Relaxed structures: LaAl2Ge2

One point defect at a time was put into strained LaAl2Ge2: Ge-on-Al antisite; La vacancy; Ge interstitial. The perfect cell has 45 atoms. Its lattice was held, and the atoms relaxed.

LaAl2Ge2 (P-3m1), under -1.5% of biaxial strain in the (0001) plane, relaxed in PBEsol:
{"group": "P-3m1", "cell": {"a": 4.21, "c": 7.044}, "sites": [["Al", "2d", "1/3", "2/3", 0.3651], ["Ge", "2d", "1/3", "2/3", 0.731], ["La", "1a", 0, 0, 0]]}

LaAl2Ge2 (P-3m1), under -1.5% of biaxial strain in the (0001) plane, relaxed in r2SCAN:
{"group": "P-3m1", "cell": {"a": 4.21, "c": 7.173}, "sites": [["Al", "2d", "1/3", "2/3", 0.3678], ["Ge", "2d", "1/3", "2/3", 0.7269], ["La", "1a", 0, 0, 0]]}

A neutral Ge-on-Al antisite in LaAl2Ge2 (P-3m1), under -1.5% of biaxial strain in the (0001) plane, 45-atom cell, relaxed in PBEsol:
{"group": "R3m", "cell": {"a": 12.629, "c": 21.131}, "sites": [["Al", "3a", 0, 0, 0.0995], ["Al", "3a", 0, 0, 0.4347], ["Al", "9b", 0.2198, 0.4395, 0.3435], ["Al", "9b", 0.2217, 0.1109, 0.0099], ["Al", "9b", 0.2219, 0.1109, 0.3445], ["Al", "18c", 0.0003, 0.3355, 0.7666], ["Ge", "3a", 0, 0, 0.3122], ["Ge", "3a", 0, 0, 0.6495], ["Ge", "3a", 0, 0, 0.772], ["Ge", "3a", 0, 0, 0.9772], ["Ge", "9b", 0.219, 0.4381, 0.4651], ["Ge", "9b", 0.2218, 0.1109, 0.1319], ["Ge", "9b", 0.2221, 0.1111, 0.4669], ["Ge", "18c", 0.0001, 0.3353, 0.6446], ["La", "9b", 0.1098, 0.2195, 0.5579], ["La", "9b", 0.1108, 0.2217, 0.222], ["La", "9b", 0.1111, 0.2222, 0.8875]]}

A neutral Ge-on-Al antisite in LaAl2Ge2 (P-3m1), under -1.5% of biaxial strain in the (0001) plane, 45-atom cell, relaxed in r2SCAN:
{"group": "R3m", "cell": {"a": 12.629, "c": 21.52}, "sites": [["Al", "3a", 0, 0, 0.0989], ["Al", "3a", 0, 0, 0.4337], ["Al", "9b", 0.2199, 0.4398, 0.3444], ["Al", "9b", 0.2218, 0.1109, 0.011], ["Al", "9b", 0.2219, 0.111, 0.3453], ["Al", "18c", 0.0001, 0.3353, 0.7656], ["Ge", "3a", 0, 0, 0.3135], ["Ge", "3a", 0, 0, 0.6502], ["Ge", "3a", 0, 0, 0.7714], ["Ge", "3a", 0, 0, 0.9789], ["Ge", "9b", 0.2187, 0.4375, 0.4638], ["Ge", "9b", 0.2221, 0.111, 0.1306], ["Ge", "9b", 0.2222, 0.4444, 0.132], ["Ge", "18c", 0.0001, 0.3353, 0.646], ["La", "9b", 0.1097, 0.2193, 0.5578], ["La", "9b", 0.1109, 0.2219, 0.222], ["La", "9b", 0.111, 0.222, 0.8877]]}

A neutral La vacancy in LaAl2Ge2 (P-3m1), under -1.5% of biaxial strain in the (0001) plane, 45-atom cell, relaxed in PBEsol:
{"group": "R-3m", "cell": {"a": 12.629, "c": 21.131}, "sites": [["Al", "18h", 0.1067, 0.5533, 0.457], ["Al", "18h", 0.1094, 0.5547, 0.1214], ["Al", "18h", 0.1097, 0.2195, 0.1209], ["Ge", "18h", 0.1088, 0.2176, 0.9145], ["Ge", "18h", 0.1103, 0.5552, 0.2436], ["Ge", "18h", 0.1104, 0.2208, 0.2443], ["La", "6c", 0, 0, 0.3332], ["La", "18f", 0, 0.3332, 0]]}

A neutral La vacancy in LaAl2Ge2 (P-3m1), under -1.5% of biaxial strain in the (0001) plane, 45-atom cell, relaxed in r2SCAN:
{"group": "R-3m", "cell": {"a": 12.629, "c": 21.52}, "sites": [["Al", "18h", 0.1075, 0.5537, 0.4577], ["Al", "18h", 0.1095, 0.2191, 0.1222], ["Al", "18h", 0.1096, 0.5548, 0.1224], ["Ge", "18h", 0.1092, 0.2184, 0.912], ["Ge", "18h", 0.1102, 0.5551, 0.2422], ["Ge", "18h", 0.1107, 0.2213, 0.2432], ["La", "6c", 0, 0, 0.3334], ["La", "18f", 0, 0.332, 0]]}

A neutral Ge interstitial in LaAl2Ge2 (P-3m1), under -1.5% of biaxial strain in the (0001) plane, 45-atom cell, relaxed in PBEsol:
{"group": "R-3m", "cell": {"a": 12.629, "c": 21.131}, "sites": [["Al", "18h", 0.0985, 0.5493, 0.6179], ["Al", "18h", 0.1076, 0.2153, 0.6246], ["Al", "18h", 0.1105, 0.5553, 0.9547], ["Ge", "3a", 0, 0, 0], ["Ge", "18h", 0.1019, 0.5509, 0.7405], ["Ge", "18h", 0.1065, 0.213, 0.7477], ["Ge", "18h", 0.1111, 0.2222, 0.4102], ["La", "3b", 0, 0, 0.5], ["La", "6c", 0, 0, 0.1563], ["La", "18g", 0, 0.3327, 0.5]]}

A neutral Ge interstitial in LaAl2Ge2 (P-3m1), under -1.5% of biaxial strain in the (0001) plane, 45-atom cell, relaxed in r2SCAN:
{"group": "R-3m", "cell": {"a": 12.629, "c": 21.52}, "sites": [["Al", "18h", 0.1006, 0.5503, 0.6197], ["Al", "18h", 0.1079, 0.2157, 0.6248], ["Al", "18h", 0.111, 0.5555, 0.9557], ["Ge", "3a", 0, 0, 0], ["Ge", "18h", 0.1013, 0.5507, 0.7403], ["Ge", "18h", 0.1073, 0.2146, 0.7454], ["Ge", "18h", 0.1109, 0.5555, 0.0755], ["La", "3b", 0, 0, 0.5], ["La", "6c", 0, 0, 0.1575], ["La", "18g", 0, 0.3331, 0.5]]}
